Relaxed structures from a DFT study of interstitial F in Ta3N5 (Cmcm)

They can include metastable forms and reference structures, such as a clean host or a free molecule. Learned potentials proposed many of the starting structures, and made any amorphous part.

A periodic cell (FN50Ta30, charge -1), relaxed in r2SCAN:
81
Lattice="0 -10.2616 0 0 0 10.2984 -9.6807 -5.1308 0" pbc="T T T"
Ta -7.777 -11.617 0.606
Ta -3.85 -11.616 0.612
Ta -9.663 -6.513 0.614
Ta -1.969 -6.511 0.622
Ta -5.819 -6.442 0.603
N -5.817 -12.154 0.743
N -7.733 -7.106 0.737
N -0.035 -7.107 0.747
N -1.917 -1.984 0.744
N -3.907 -7.113 0.751
N -9.679 -14.916 1.21
N -7.923 -9.766 1.167
N -3.682 -9.769 1.159
N -1.956 -4.654 1.213
N -5.818 -4.579 1.199
Ta -5.829 -13.306 2.55
N -7.772 -12.668 2.552
F -5.79 -9.488 2.569
Ta -7.641 -8.266 2.554
Ta -4.028 -8.271 2.552
Ta -0.062 -8.243 2.553
N -9.642 -7.592 2.555
N -1.994 -7.604 2.553
N -5.831 -7.187 2.553
Ta -1.914 -3.111 2.556
N -3.862 -2.4 2.552
N -9.673 -14.915 3.9
N -7.936 -9.768 3.942
N -3.664 -9.767 3.948
N -1.949 -4.655 3.898
N -5.815 -4.58 3.909
N -5.817 -12.156 4.359
N -7.732 -7.108 4.371
N -3.906 -7.114 4.354
N -0.035 -7.109 4.359
N -1.917 -1.984 4.362
Ta -7.777 -11.616 4.509
Ta -3.854 -11.613 4.503
Ta -9.663 -6.509 4.499
Ta -1.969 -6.51 4.495
Ta -5.818 -6.442 4.511
Ta -0.008 -8.892 5.738
Ta -1.937 -3.761 5.741
Ta -5.811 -3.728 5.744
Ta -7.754 -8.888 5.754
Ta -3.868 -8.895 5.755
N -7.753 -13.403 5.879
N -5.807 -8.268 5.893
N -1.933 -8.285 5.903
N -0.004 -3.157 5.903
N -3.866 -3.139 5.877
N -1.949 -5.614 6.343
N -0.008 -0.48 6.347
N -7.725 -10.736 6.363
N -3.919 -10.74 6.363
N -5.808 -5.561 6.373
N -9.676 -12.956 7.704
N -5.809 -12.936 7.704
Ta -7.739 -12.269 7.703
Ta -3.864 -12.273 7.704
N -7.744 -7.8 7.703
N -3.868 -7.804 7.702
Ta -9.673 -7.142 7.705
Ta -5.798 -7.123 7.705
Ta -1.924 -7.142 7.705
N -1.938 -2.699 7.703
N -7.727 -10.738 9.042
N -3.898 -10.742 9.041
N -5.811 -5.563 9.03
N -1.948 -5.616 9.063
N -0.002 -0.482 9.06
N -7.755 -13.404 9.532
N -5.81 -8.268 9.514
N -1.937 -8.287 9.507
N -0.006 -3.159 9.505
N -3.868 -3.144 9.529
Ta -3.873 -8.898 9.649
Ta -7.756 -8.892 9.651
Ta -0.014 -8.894 9.668
Ta -1.941 -3.765 9.665
Ta -5.815 -3.727 9.657

A periodic cell (FN50Ta30, charge +1), relaxed in r2SCAN:
81
Lattice="0 -10.2616 0 0 0 10.2984 -9.6807 -5.1308 0" pbc="T T T"
Ta -7.688 -11.64 0.622
Ta -5.805 -6.496 0.598
Ta -1.922 -6.542 0.634
Ta -9.676 -6.427 0.562
N -9.65 -12.229 0.748
Ta -3.821 -11.599 0.664
N -1.911 -2.136 0.671
N -5.757 -12.233 0.773
N -3.875 -7.101 0.771
N -7.783 -7.082 0.904
N -9.394 -14.844 1.195
N -7.648 -9.795 1.222
N -4.068 -9.739 1.212
N -5.833 -4.66 1.225
N -1.974 -4.723 1.228
N -1.791 -1.171 1.706
Ta -9.633 -13.402 2.565
N -7.728 -12.657 2.582
Ta -7.51 -8.297 2.584
Ta -3.814 -8.29 2.578
F -9.651 -7.989 2.595
N -5.734 -7.622 2.59
N -1.898 -7.609 2.577
Ta -5.851 -3.16 2.581
Ta -2.104 -3.151 2.56
N -3.912 -2.579 2.592
N -9.666 -14.932 3.929
N -7.664 -9.801 3.948
N -3.809 -9.809 3.94
N -5.822 -4.666 3.941
N -1.934 -4.659 3.944
N -7.784 -7.099 4.289
N -9.655 -12.257 4.413
N -5.768 -12.252 4.401
N -3.868 -7.108 4.389
N -1.885 -1.998 4.4
Ta -1.926 -6.505 4.526
Ta -7.705 -11.648 4.552
Ta -3.828 -11.641 4.606
Ta -5.806 -6.497 4.573
Ta -0.01 -1.325 4.692
Ta -9.66 -13.967 5.766
Ta -7.733 -8.906 5.77
Ta -3.865 -8.895 5.771
Ta -5.775 -3.751 5.779
Ta -1.91 -3.796 5.782
N -7.71 -13.415 5.922
N -9.655 -8.297 5.948
N -5.806 -8.287 5.909
N -1.925 -8.308 5.913
N -3.836 -3.175 5.939
N -3.861 -10.752 6.401
N -7.735 -10.74 6.385
N -9.664 -5.599 6.42
N -5.807 -5.617 6.382
N -1.913 -5.647 6.382
N -9.653 -12.98 7.719
N -5.771 -12.955 7.727
Ta -7.693 -12.283 7.728
N -3.869 -7.853 7.728
N -7.728 -7.826 7.732
Ta -5.8 -7.156 7.732
Ta -1.923 -7.188 7.724
N -1.905 -2.742 7.742
Ta -9.657 -7.185 7.766
Ta -3.813 -2.041 7.771
N -3.749 -10.764 9.127
N -7.724 -10.739 9.064
N -1.896 -5.663 9.062
N -5.817 -5.615 9.079
N -0.068 -0.472 9.1
N -7.698 -13.384 9.526
N -9.649 -8.307 9.546
N -5.819 -8.268 9.545
N -3.846 -3.201 9.535
N -1.924 -8.324 9.553
Ta -9.643 -13.959 9.694
Ta -7.734 -8.92 9.69
Ta -3.878 -8.883 9.694
Ta -5.777 -3.753 9.683
Ta -1.915 -3.849 9.678

A periodic cell (FN50Ta30, charge +3), relaxed in r2SCAN:
81
Lattice="0 -10.2616 0 0 0 10.2984 -9.6807 -5.1308 0" pbc="T T T"
Ta -7.887 -11.546 0.631
Ta -3.72 -11.549 0.632
Ta -5.801 -6.785 0.57
Ta -9.659 -6.443 0.621
Ta -1.948 -6.448 0.612
F -5.808 -11.508 0.736
N -0.018 -7.031 0.741
N -1.911 -1.895 0.745
N -7.765 -7.086 0.757
N -3.849 -7.078 0.759
N -5.803 -3.73 0.851
N -9.638 -14.844 1.199
N -7.93 -9.723 1.223
N -3.709 -9.72 1.219
N -1.988 -4.583 1.197
N -5.811 -4.8 1.466
N -7.682 -12.64 2.5
N -3.933 -2.378 2.496
Ta -9.673 -13.348 2.577
Ta -7.797 -8.211 2.595
Ta -3.832 -8.214 2.595
N -5.809 -7.55 2.58
N -1.908 -7.514 2.568
Ta -1.958 -3.084 2.582
N -0.029 -2.376 2.57
Ta -5.816 -3.129 2.796
N -9.664 -14.861 3.912
N -7.727 -9.726 3.917
N -3.876 -9.727 3.917
N -1.94 -4.599 3.911
N -5.822 -4.634 4.033
N -9.653 -12.181 4.355
N -5.809 -12.168 4.441
N -7.756 -7.051 4.384
N -3.861 -7.047 4.382
N -1.964 -1.922 4.356
Ta -7.746 -11.562 4.536
Ta -3.871 -11.565 4.54
Ta -1.909 -6.454 4.522
Ta -0.024 -1.325 4.521
Ta -5.806 -6.511 4.57
Ta -9.664 -13.986 5.752
Ta -7.774 -8.817 5.753
Ta -3.84 -8.817 5.752
Ta -5.809 -3.731 5.81
Ta -1.948 -3.723 5.755
N -7.746 -13.381 5.921
N -5.805 -8.234 5.895
N -1.915 -8.223 5.897
N -3.866 -3.117 5.916
N -0.014 -3.091 5.893
N -7.791 -10.672 6.351
N -3.832 -10.67 6.351
N -1.915 -5.565 6.362
N -0.028 -0.432 6.362
N -5.804 -5.563 6.467
N -5.804 -12.772 7.609
N -9.669 -12.901 7.729
Ta -7.79 -12.157 7.688
Ta -3.806 -12.161 7.689
N -7.756 -7.819 7.73
N -3.856 -7.814 7.729
Ta -5.8 -7.176 7.721
Ta -1.919 -7.097 7.706
N -1.939 -2.639 7.721
Ta -0.003 -1.964 7.709
N -7.837 -10.697 9.072
N -3.768 -10.695 9.07
N -5.812 -5.717 9.135
N -9.625 -5.564 9.058
N -1.982 -5.564 9.056
Ta -5.809 -3.818 9.137
N -7.647 -13.368 9.53
N -1.887 -8.234 9.533
N -3.962 -3.099 9.523
N -0.051 -3.103 9.529
Ta -9.638 -13.99 9.638
Ta -3.789 -8.861 9.649
N -5.807 -8.344 9.559
Ta -1.983 -3.732 9.649
Ta -7.84 -8.858 9.652

A periodic cell (FN50Ta30, charge +2, atomic moments summing to 0.7 μB), relaxed in r2SCAN:
81
Lattice="0 -10.2616 0 0 0 10.2984 -9.6807 -5.1308 0" pbc="T T T"
Ta -7.889 -11.558 0.631
Ta -3.723 -11.564 0.625
Ta -5.803 -6.645 0.629
Ta -1.96 -6.45 0.602
Ta -9.648 -6.449 0.616
F -5.809 -11.447 0.722
N -0.026 -7.027 0.746
N -1.907 -1.894 0.746
N -7.762 -7.098 0.757
N -3.85 -7.091 0.76
N -5.798 -3.596 0.873
N -9.646 -14.847 1.197
N -7.937 -9.732 1.226
N -3.706 -9.733 1.222
N -1.977 -4.585 1.194
N -5.813 -4.786 1.414
N -7.694 -12.625 2.518
N -3.918 -2.366 2.519
Ta -9.675 -13.346 2.58
Ta -7.79 -8.214 2.582
Ta -3.841 -8.217 2.579
N -5.81 -7.557 2.577
N -1.912 -7.523 2.569
Ta -1.958 -3.084 2.582
N -0.026 -2.377 2.571
Ta -5.815 -3.148 2.788
N -9.663 -14.864 3.909
N -7.721 -9.734 3.914
N -3.882 -9.736 3.913
N -1.945 -4.604 3.907
N -5.823 -4.644 4.03
N -9.659 -12.185 4.364
N -5.808 -12.177 4.449
N -7.755 -7.058 4.38
N -3.862 -7.056 4.378
N -1.958 -1.928 4.367
Ta -7.743 -11.57 4.534
Ta -3.872 -11.572 4.537
Ta -1.917 -6.46 4.519
Ta -0.016 -1.33 4.52
Ta -5.806 -6.518 4.578
Ta -3.846 -8.832 5.749
Ta -9.667 -13.988 5.753
Ta -7.768 -8.831 5.751
Ta -5.809 -3.745 5.821
Ta -1.945 -3.724 5.753
N -7.745 -13.388 5.925
N -5.806 -8.253 5.895
N -1.921 -8.233 5.892
N -3.867 -3.129 5.922
N -0.008 -3.099 5.89
N -7.796 -10.679 6.354
N -3.828 -10.678 6.353
N -5.804 -5.59 6.438
N -1.92 -5.57 6.357
N -0.018 -0.437 6.361
N -5.805 -12.807 7.644
Ta -7.792 -12.174 7.698
Ta -3.804 -12.179 7.696
N -7.753 -7.826 7.726
N -3.858 -7.823 7.723
N -0.002 -7.769 7.711
Ta -5.798 -7.186 7.734
Ta -9.672 -7.103 7.709
Ta -1.926 -7.104 7.703
N -1.926 -2.641 7.705
N -7.816 -10.694 9.072
N -3.783 -10.693 9.069
N -5.813 -5.694 9.095
N -9.631 -5.565 9.055
N -1.979 -5.565 9.051
Ta -5.812 -3.801 9.224
N -7.694 -13.36 9.501
N -1.899 -8.231 9.527
N -3.916 -3.09 9.496
N -0.037 -3.1 9.524
Ta -9.651 -13.991 9.64
N -5.806 -8.307 9.567
Ta -1.97 -3.73 9.646
Ta -7.809 -8.851 9.664
Ta -3.818 -8.854 9.662

A periodic cell (FN50Ta30, charge +3), relaxed in r2SCAN:
81
Lattice="0 -10.2616 0 0 0 10.2984 -9.6807 -5.1308 0" pbc="T T T"
Ta -3.889 -11.584 0.599
Ta -5.79 -6.471 0.589
Ta -1.922 -6.45 0.598
Ta -0.03 -1.325 0.592
Ta -7.757 -11.596 0.655
N -7.752 -7.062 0.728
N -3.863 -7.069 0.744
N -1.966 -1.933 0.739
N -9.679 -12.186 0.762
N -5.82 -12.212 0.76
N -9.677 -14.867 1.202
N -7.794 -9.734 1.22
N -3.837 -9.749 1.214
N -5.822 -4.618 1.209
N -1.976 -4.602 1.201
Ta -7.836 -8.196 2.524
Ta -3.809 -8.236 2.539
N -5.815 -7.52 2.536
N -0.032 -2.388 2.547
N -7.741 -12.641 2.565
Ta -0.004 -8.227 2.575
N -1.918 -7.539 2.567
Ta -5.824 -3.114 2.558
Ta -1.977 -3.073 2.55
N -3.911 -2.402 2.585
N -7.741 -9.698 3.877
N -3.908 -9.727 3.909
N -0.024 -9.738 3.911
N -1.901 -4.599 3.902
N -5.838 -4.647 3.96
Ta -5.807 -6.575 4.259
N -9.661 -12.214 4.425
Ta -7.766 -11.484 4.409
N -7.768 -7.079 4.374
N -3.864 -7.044 4.351
N -1.947 -1.922 4.368
N -5.848 -12.248 4.455
Ta -3.861 -11.569 4.498
Ta -1.93 -6.429 4.497
Ta -0.015 -1.321 4.518
Ta -5.669 -3.619 5.703
F -7.786 -13.511 5.789
Ta -0.195 -8.854 5.762
Ta -7.752 -8.817 5.802
Ta -3.947 -8.84 5.768
Ta -1.903 -3.725 5.758
N -2.002 -8.296 5.882
N -9.672 -8.246 5.895
N -5.832 -8.099 5.864
N -3.817 -3.092 5.88
N -7.742 -10.756 6.285
N -3.948 -10.691 6.349
N -1.944 -5.589 6.341
N -0.052 -0.443 6.359
N -5.121 -5.515 6.524
N -6.379 -5.421 6.602
N -9.635 -12.896 7.6
N -5.878 -12.896 7.601
Ta -3.871 -12.205 7.711
N -7.764 -7.87 7.724
N -3.848 -7.87 7.731
Ta -1.933 -7.09 7.728
N -1.947 -2.629 7.702
Ta -0.014 -1.97 7.711
Ta -7.748 -12.089 7.812
Ta -5.801 -7.147 7.8
N -7.73 -10.679 9.088
N -3.889 -10.704 9.062
N -9.659 -5.571 9.055
N -5.793 -5.576 9.064
N -1.938 -5.57 9.052
N -7.748 -13.357 9.528
N -5.805 -8.259 9.533
N -1.9 -8.244 9.51
N -3.913 -3.119 9.482
N -0.03 -3.119 9.529
Ta -3.839 -8.848 9.648
Ta -9.664 -13.991 9.678
Ta -7.784 -8.803 9.694
Ta -5.83 -3.705 9.691
Ta -1.969 -3.71 9.663

A periodic cell (FN50Ta30, charge +1), relaxed in r2SCAN:
81
Lattice="0 -10.2616 0 0 0 10.2984 -9.6807 -5.1308 0" pbc="T T T"
Ta -3.897 -11.56 0.597
Ta -5.792 -6.452 0.612
Ta -1.923 -6.449 0.606
Ta -0.027 -1.327 0.602
Ta -7.748 -11.571 0.658
N -3.865 -7.059 0.74
N -7.752 -7.044 0.726
N -1.969 -1.923 0.739
N -9.678 -12.175 0.764
N -5.821 -12.18 0.768
N -7.75 -9.712 1.214
N -3.874 -9.731 1.206
N -0.012 -9.73 1.204
N -5.82 -4.595 1.215
N -1.959 -4.597 1.205
Ta -7.761 -8.154 2.548
N -0.022 -2.37 2.54
N -7.753 -12.629 2.561
Ta -3.892 -8.194 2.558
Ta -0.021 -8.214 2.58
N -5.818 -7.47 2.568
N -1.932 -7.533 2.552
Ta -5.82 -3.088 2.596
Ta -1.964 -3.058 2.558
N -3.902 -2.39 2.582
N -3.948 -9.755 3.899
N -7.733 -9.708 3.869
N -0.012 -9.748 3.906
N -5.804 -4.612 3.909
N -1.927 -4.608 3.897
N -3.847 -7.109 4.348
N -9.666 -12.227 4.43
Ta -7.755 -11.496 4.401
N -7.778 -7.139 4.378
N -1.944 -1.936 4.371
N -5.852 -12.254 4.474
Ta -3.881 -11.599 4.508
Ta -9.679 -6.47 4.516
Ta -1.95 -6.448 4.491
Ta -5.803 -6.446 4.557
Ta -3.942 -8.867 5.742
F -7.774 -13.532 5.778
Ta -0.189 -8.86 5.759
Ta -7.756 -8.829 5.797
Ta -5.686 -3.748 5.795
Ta -1.915 -3.732 5.753
N -1.998 -8.313 5.897
N -5.829 -8.233 5.917
N -3.82 -3.116 5.894
N -0.002 -3.121 5.904
N -7.773 -10.777 6.284
N -5.026 -5.608 6.342
N -1.931 -5.597 6.336
N -3.892 -10.714 6.354
N -6.512 -5.567 6.362
N -0.059 -0.449 6.357
N -9.628 -12.904 7.6
N -5.881 -12.896 7.604
Ta -3.864 -12.225 7.705
N -7.76 -7.838 7.718
N -3.844 -7.828 7.726
Ta -9.678 -7.099 7.708
Ta -1.941 -7.087 7.729
Ta -5.792 -7.035 7.723
N -1.94 -2.638 7.71
Ta -7.749 -12.086 7.819
N -7.732 -10.662 9.083
N -3.887 -10.696 9.052
N -9.661 -5.563 9.055
N -1.934 -5.564 9.053
N -5.812 -5.541 9.069
N -7.75 -13.348 9.541
N -5.801 -8.217 9.503
N -1.903 -8.241 9.514
N -3.907 -3.117 9.489
N -0.02 -3.113 9.534
Ta -3.865 -8.829 9.636
Ta -9.665 -13.986 9.679
Ta -7.753 -8.778 9.688
Ta -5.829 -3.701 9.698
Ta -1.962 -3.704 9.667

A periodic cell (FN50Ta30, charge +2, atomic moments summing to 0.7 μB), relaxed in r2SCAN:
81
Lattice="0 -10.2616 0 0 0 10.2984 -9.6807 -5.1308 0" pbc="T T T"
Ta -3.892 -11.57 0.602
Ta -5.79 -6.457 0.601
Ta -1.924 -6.45 0.605
Ta -0.025 -1.327 0.6
Ta -7.752 -11.581 0.658
N -7.747 -7.055 0.727
N -3.867 -7.065 0.743
N -1.965 -1.927 0.74
N -9.679 -12.178 0.763
N -5.82 -12.192 0.762
N -7.762 -9.72 1.22
N -3.864 -9.737 1.213
N -0.005 -9.733 1.203
N -5.821 -4.601 1.208
N -1.966 -4.598 1.204
Ta -7.785 -8.169 2.543
N -0.02 -2.376 2.544
N -7.746 -12.634 2.564
Ta -3.863 -8.208 2.554
Ta -0.015 -8.219 2.575
N -5.815 -7.465 2.576
N -1.927 -7.533 2.559
Ta -5.82 -3.095 2.569
Ta -1.966 -3.063 2.552
N -3.903 -2.395 2.583
N -7.728 -9.705 3.872
N -3.935 -9.741 3.903
N -0.01 -9.744 3.909
N -5.821 -4.624 3.925
N -1.912 -4.606 3.899
N -9.664 -12.22 4.425
Ta -7.758 -11.49 4.407
N -7.768 -7.112 4.38
N -3.86 -7.081 4.351
Ta -5.806 -6.5 4.435
N -1.945 -1.928 4.368
N -5.848 -12.25 4.463
Ta -3.872 -11.581 4.504
Ta -1.939 -6.441 4.491
Ta -0.008 -1.331 4.515
Ta -5.674 -3.685 5.738
F -7.78 -13.521 5.785
Ta -3.942 -8.857 5.761
Ta -0.192 -8.858 5.761
Ta -7.756 -8.831 5.802
Ta -1.908 -3.729 5.755
N -1.997 -8.305 5.884
N -9.677 -8.25 5.897
N -5.831 -8.182 5.897
N -3.821 -3.108 5.889
N -7.763 -10.77 6.286
N -1.935 -5.593 6.336
N -3.914 -10.705 6.352
N -5.084 -5.569 6.42
N -6.449 -5.511 6.449
N -0.059 -0.446 6.357
N -9.633 -12.903 7.6
N -5.882 -12.898 7.599
Ta -3.869 -12.216 7.711
N -7.768 -7.858 7.721
N -3.844 -7.851 7.729
Ta -1.938 -7.088 7.727
N -1.946 -2.636 7.708
Ta -0.008 -1.969 7.71
Ta -7.749 -12.089 7.816
Ta -5.798 -7.098 7.759
N -7.735 -10.671 9.086
N -3.887 -10.7 9.06
N -9.656 -5.568 9.055
N -5.808 -5.559 9.061
N -1.938 -5.569 9.052
N -7.751 -13.351 9.534
N -5.804 -8.235 9.518
N -1.902 -8.242 9.513
N -3.912 -3.119 9.485
N -0.026 -3.115 9.535
Ta -3.853 -8.837 9.646
Ta -9.666 -13.99 9.679
Ta -7.768 -8.789 9.691
Ta -5.831 -3.708 9.686
Ta -1.967 -3.709 9.664

A periodic cell (FN100Ta60, charge -1), relaxed in r2SCAN:
161
Lattice="5.8084 -5.1308 10.2984 5.8084 -5.1308 -10.2984 13.553 5.1308 0" pbc="T T T"
Ta 15.499 -1.365 -9.671
N 13.56 -1.956 -9.532
N 5.827 -4.645 -9.069
Ta 9.682 -3.074 -7.724
Ta 13.557 -3.099 -7.724
N 11.621 -2.401 -7.724
N 15.5 -2.431 -7.724
N 5.828 -4.645 -6.378
N 9.683 -4.591 -6.361
N 13.535 -4.642 -6.379
N 15.494 0.487 -6.378
N 13.559 -1.956 -5.915
N 17.442 -1.959 -5.919
N 21.32 -1.986 -5.906
N 9.685 -1.921 -5.907
Ta 9.679 -6.452 -5.766
Ta 15.498 -1.364 -5.775
Ta 19.387 -1.375 -5.783
Ta 7.745 -1.35 -5.764
Ta 11.622 -1.339 -5.77
Ta 5.817 -3.759 -4.534
Ta 13.553 -3.754 -4.539
Ta 17.431 -3.754 -4.536
Ta 9.686 -3.736 -4.518
Ta 15.497 1.376 -4.531
N 3.881 -3.158 -4.385
N 15.493 -3.157 -4.397
N 7.748 -3.141 -4.388
N 11.623 -3.133 -4.391
N 19.36 -3.147 -4.381
N 13.559 1.983 -4.392
N 9.687 -5.574 -3.895
N 13.534 -5.603 -3.935
N 7.741 -0.463 -3.922
N 11.629 -0.457 -3.924
N 15.495 -0.48 -3.931
N 19.384 -0.479 -3.934
N 11.622 -7.815 -2.567
Ta 9.689 -7.137 -2.58
Ta 13.555 -7.129 -2.576
N 5.813 -2.685 -2.581
N 9.685 -2.668 -2.57
N 13.556 -2.69 -2.575
N 17.426 -2.7 -2.574
N 21.3 -2.687 -2.567
Ta 3.88 -2.006 -2.569
Ta 7.746 -1.998 -2.572
Ta 11.624 -1.998 -2.576
Ta 15.498 -2.013 -2.577
Ta 19.364 -2.011 -2.575
N 11.618 2.431 -2.574
N 15.492 2.444 -2.582
Ta 13.556 3.12 -2.572
N 3.88 -0.443 -1.255
N 9.68 -5.603 -1.218
N 13.55 -5.594 -1.227
N 17.438 -5.589 -1.225
N 21.304 -5.611 -1.218
N 7.726 -0.473 -1.214
N 11.62 -0.471 -1.222
N 15.53 -0.48 -1.24
N 19.319 -0.479 -1.24
N 9.689 -8.289 -0.764
N 13.556 -8.272 -0.761
N 3.875 -3.144 -0.763
N 7.748 -3.14 -0.771
N 11.609 -3.145 -0.762
N 15.487 -3.147 -0.755
N 19.367 -3.149 -0.757
N 9.684 1.973 -0.751
N 13.551 1.983 -0.767
Ta 11.625 -8.89 -0.615
Ta 5.818 -3.764 -0.627
Ta 9.676 -3.751 -0.615
Ta 21.304 -3.755 -0.618
Ta 13.548 -3.743 -0.618
Ta 17.429 -3.739 -0.61
Ta 7.744 1.377 -0.61
Ta 11.622 1.377 -0.613
Ta 15.484 1.369 -0.627
Ta 9.686 -6.49 0.618
Ta 13.555 -6.481 0.616
Ta 17.432 -6.47 0.622
Ta 7.716 -1.374 0.639
Ta 11.603 -1.361 0.625
Ta 15.471 -1.353 0.618
Ta 19.382 -1.352 0.618
Ta 3.87 -1.32 0.618
Ta 13.58 3.756 0.635
N 11.618 -7.093 0.762
N 15.494 -7.052 0.758
N 5.784 -1.988 0.769
N 9.662 -1.956 0.768
N 13.537 -1.969 0.756
N 21.311 -1.98 0.754
N 17.426 -1.93 0.766
N 15.511 3.146 0.758
N 11.634 3.171 0.77
N 6.008 -4.641 1.18
N 9.672 -4.637 1.227
N 13.538 -4.633 1.227
N 17.431 -4.618 1.231
N 21.302 -4.644 1.229
N 3.875 0.54 1.212
N 7.726 0.489 1.23
N 11.618 0.49 1.228
N 15.307 0.491 1.183
Ta 11.62 -8.236 2.574
N 9.686 -7.558 2.574
N 13.555 -7.539 2.575
Ta 5.67 -3.148 2.574
Ta 9.634 -3.102 2.575
Ta 13.532 -3.095 2.575
Ta 17.421 -3.064 2.574
Ta 21.301 -3.106 2.575
N 7.698 -2.448 2.575
N 11.6 -2.416 2.575
N 15.477 -2.406 2.574
N 19.372 -2.404 2.574
N 3.863 -2.076 2.574
F 17.444 0.736 2.586
Ta 11.652 2.027 2.575
Ta 15.604 1.987 2.575
N 13.602 2.68 2.575
N 9.674 -4.637 3.923
N 13.539 -4.633 3.923
N 17.431 -4.618 3.919
N 11.619 0.49 3.922
N 6.016 -4.64 3.971
N 15.3 0.491 3.968
N 11.617 -7.093 4.387
N 5.783 -1.988 4.38
N 9.662 -1.956 4.382
N 13.537 -1.97 4.393
N 21.31 -1.98 4.395
N 17.426 -1.929 4.383
Ta 9.685 -6.49 4.532
Ta 7.716 -1.374 4.511
Ta 11.603 -1.361 4.526
Ta 15.47 -1.351 4.534
Ta 19.381 -1.351 4.533
Ta 5.819 -3.763 5.776
Ta 9.677 -3.751 5.764
Ta 13.55 -3.743 5.767
Ta 17.43 -3.738 5.759
Ta 15.485 1.369 5.777
N 3.875 -3.145 5.912
N 7.749 -3.14 5.921
N 11.61 -3.145 5.912
N 15.488 -3.147 5.906
N 9.678 -5.603 6.367
N 11.619 -0.471 6.372
N 15.533 -0.48 6.39
N 19.315 -0.478 6.39
N 9.686 -2.668 7.721
N 13.557 -2.69 7.725
Ta 11.624 -1.999 7.727
Ta 15.499 -2.013 7.728
N 19.386 -0.479 9.084
N 11.623 -3.134 9.541
Ta 9.685 -3.736 9.667
